Relaxed structures: LaYBi

One point defect at a time was put into LaYBi: Y vacancy; La vacancy. The perfect cell has 24 atoms. Its lattice was held, and the atoms relaxed.

A neutral Y vacancy in LaYBi (P4/nmm), 24-atom cell, relaxed in r2SCAN:
{"group": "I-4m2", "cell": {"a": 9.354, "c": 17.982}, "sites": [["Bi", "8i", 0, 0.2515, 0.6296], ["Bi", "8i", 0, 0.2553, 0.1397], ["La", "8i", 0, 0.2462, 0.3259], ["La", "8i", 0, 0.2476, 0.8239], ["Y", "2b", 0, 0, 0.5], ["Y", "4f", 0, 0.5, 0.5005], ["Y", "8g", 0.2188, 0.2188, 0]]}

A neutral Y vacancy in LaYBi (P4/nmm), 24-atom cell, relaxed in PBEsol:
{"group": "I-4m2", "cell": {"a": 9.212, "c": 17.769}, "sites": [["Bi", "8i", 0, 0.2532, 0.6276], ["Bi", "8i", 0, 0.2582, 0.1414], ["La", "8i", 0, 0.243, 0.3258], ["La", "8i", 0, 0.2472, 0.8232], ["Y", "2b", 0, 0, 0.5], ["Y", "4f", 0, 0.5, 0.0014], ["Y", "8g", 0.2138, 0.2138, 0]]}

A neutral La vacancy in LaYBi (P4/nmm), 24-atom cell, relaxed in r2SCAN:
{"group": "I4mm", "cell": {"a": 9.354, "c": 17.982}, "sites": [["Bi", "2a", 0, 0, 0.3689], ["Bi", "2a", 0, 0, 0.8667], ["Bi", "4b", 0, 0.5, 0.3649], ["Bi", "8c", 0.2491, 0.2491, 0.6331], ["La", "2a", 0, 0, 0.6753], ["La", "4b", 0, 0.5, 0.1717], ["La", "8c", 0.2496, 0.2496, 0.8242], ["Y", "8d", 0, 0.2471, 0.0028], ["Y", "8d", 0, 0.2524, 0.5]]}

A neutral La vacancy in LaYBi (P4/nmm), 24-atom cell, relaxed in PBEsol:
{"group": "I4mm", "cell": {"a": 9.212, "c": 17.769}, "sites": [["Bi", "2a", 0, 0, 0.3686], ["Bi", "2a", 0, 0, 0.8667], ["Bi", "4b", 0, 0.5, 0.3649], ["Bi", "8c", 0.2499, 0.2499, 0.1336], ["La", "2a", 0, 0, 0.676], ["La", "4b", 0, 0.5, 0.1722], ["La", "8c", 0.2497, 0.2497, 0.3237], ["Y", "8d", 0, 0.2487, 0.0024], ["Y", "8d", 0, 0.2522, 0.5001]]}
